Crystal record: Mg2Cd3Hg3Se8 (P222)

The starting structure is that of Cd3ZnS4 (P-43m), with half of the Cd replaced by Hg and S replaced by Se and Zn replaced by Mg in one ordered arrangement.

VASP relaxed the cell in r2SCAN, with PBE PAW potentials (Mg, Se, Cd, Hg), a 450 eV cutoff, Gaussian smearing of 0.02 eV. That geometry also served for the hybrid HSE06@PBE (GPAW). A copy was also relaxed with PBE (VASP).

Computing times, on virtual CPUs of a shared server
Method | k-points | One run
r2SCAN (VASP) | 4×4×2 | not given
r2SCAN (GPAW) | 4×4×2 | 16 min on 8 CPUs
PBE (VASP) | 4×4×2 | not given
GLLB-SC (GPAW) | 4×4×2 | 74 s on 6 CPUs
HSE06@PBE (GPAW) | 2×2×1 | 1.9 min on 4 CPUs
One run is the wall time to compute the 16-atom cell from scratch, at fixed geometry with those k-points, plus any analysis of its bands, orbitals and charges, which differs between methods.

Spin-orbit coupling is left out of the properties listed below, though the crystal holds Hg.

Band gap (eV): r2SCAN gives 0.83, HSE06@PBE gives 1.24, PBE gives 0.36
Formation energy (eV/atom): r2SCAN gives −0.731, PBE gives −0.613
Volume per atom (Å³): r2SCAN gives 28.47, PBE gives 29.41
Harmonic-mean electron mass (m_e): r2SCAN gives 0.089, PBE gives 0.046
Harmonic-mean hole mass (m_e): r2SCAN gives 0.22, PBE gives 0.13

In r2SCAN the gap is direct; the valence edge is mainly Se p; the conduction edge is mainly Se s and Hg s.

At 0 K, the machine-learned potential PET-OMAD-S+D3(BJ) finds a vibration that is very soft or unstable.

The crystal is orthorhombic (P222). Its primitive cell in extended XYZ format, in Å:
16
Lattice="0 -6.086 0 6.1237 0 0 0 0 12.2216" pbc="T T T"
Mg 0 0 0
Mg 0 0 6.111
Se 4.615 -4.611 4.633
Se 1.509 -1.475 4.633
Se 4.628 -1.467 1.499
Se 1.496 -4.618 1.499
Se 4.628 -4.618 10.723
Se 1.496 -1.467 10.723
Se 4.615 -1.475 7.588
Se 1.509 -4.611 7.588
Cd 3.062 0 3.062
Cd 3.062 -3.043 6.111
Cd 3.062 0 9.159
Hg 3.062 -3.043 0
Hg 0 -3.043 3.067
Hg 0 -3.043 9.155